Computed properties of Sn3Pb5 (P-43m)

Sn3Pb5 was modelled from Sn (Fd-3m) by replacing 62.5% of the Sn by Pb in an ordered pattern.

Our DFT code relaxed the cell in r2SCAN, with our DFT code's soft PAW datasets, plane waves to 500 eV, Gaussian smearing of 0.1 eV. A copy was also relaxed with the hybrid HSE06 (our DFT code), PBEsol (our DFT code) and the machine-learned potential PET-MAD-S 1.6.

Computing times, on virtual CPUs of a shared AMD EPYC server
Method | k-points | One run
r2SCAN (our DFT code) | 6×6×6 | 70 s on 1 CPU
r2SCAN (VASP) | 6×6×6 | not given
PBEsol (our DFT code) | 6×6×6 | 45 s on 1 CPU
revTPSS (VASP) | 6×6×6 | not given
HSE06 (our DFT code) | 5×5×5 | 76 s on 6 CPUs
PET-MAD-S 1.6 | n/a | under 1 s on 1 CPU
One run is the wall time to compute the 8-atom cell from scratch, at fixed geometry with those k-points, plus any analysis of its bands, orbitals and charges, which differs between methods.

HSE06 tends to make a metal's bands too wide and its moments too large, so a GGA is often nearer to measurement. The density of states is a broadened average over interpolated bands, and can be 20% or more from the value at the Fermi level itself.

Property | r2SCAN | HSE06 | PBEsol | PET-MAD-S 1.6
Formation energy (eV/atom) | 0.132 | 0.176 | 0.220 | 0.135
Volume per atom (Å³) | 39.47 | 39.23 | 38.85 | 39.04
Bulk modulus (GPa) | n/a | 33 | n/a | 36
Density of states within 0.4 eV of E_F (states/eV per atom) | 0.20 | 0.15 | 0.23 | n/a
Shear modulus (GPa) | n/a | 17 | n/a | 14
Debye temperature from elasticity (K) | n/a | 147 | n/a | 136

It has no band gap in r2SCAN, and the states at the Fermi level are mainly Pb p and Sn p. It has none in HSE06 either.

At 0 K, r2SCAN finds no imaginary vibration at the zone centre, though PBEsol finds a vibration that is very soft or unstable. In r2SCAN it is unstable against its elements.

data_Sn3Pb5
_symmetry_space_group_name_H-M 'P-43m'
_symmetry_Int_Tables_number 215
_cell_length_a 6.81
_cell_length_b 6.81
_cell_length_c 6.81
_cell_angle_alpha 90
_cell_angle_beta 90
_cell_angle_gamma 90
loop_
_atom_site_label
_atom_site_fract_x
_atom_site_fract_y
_atom_site_fract_z
Sn1 0 0 0.5
Pb1 0.5 0.5 0.5
Pb2 0.2468 0.2468 0.7532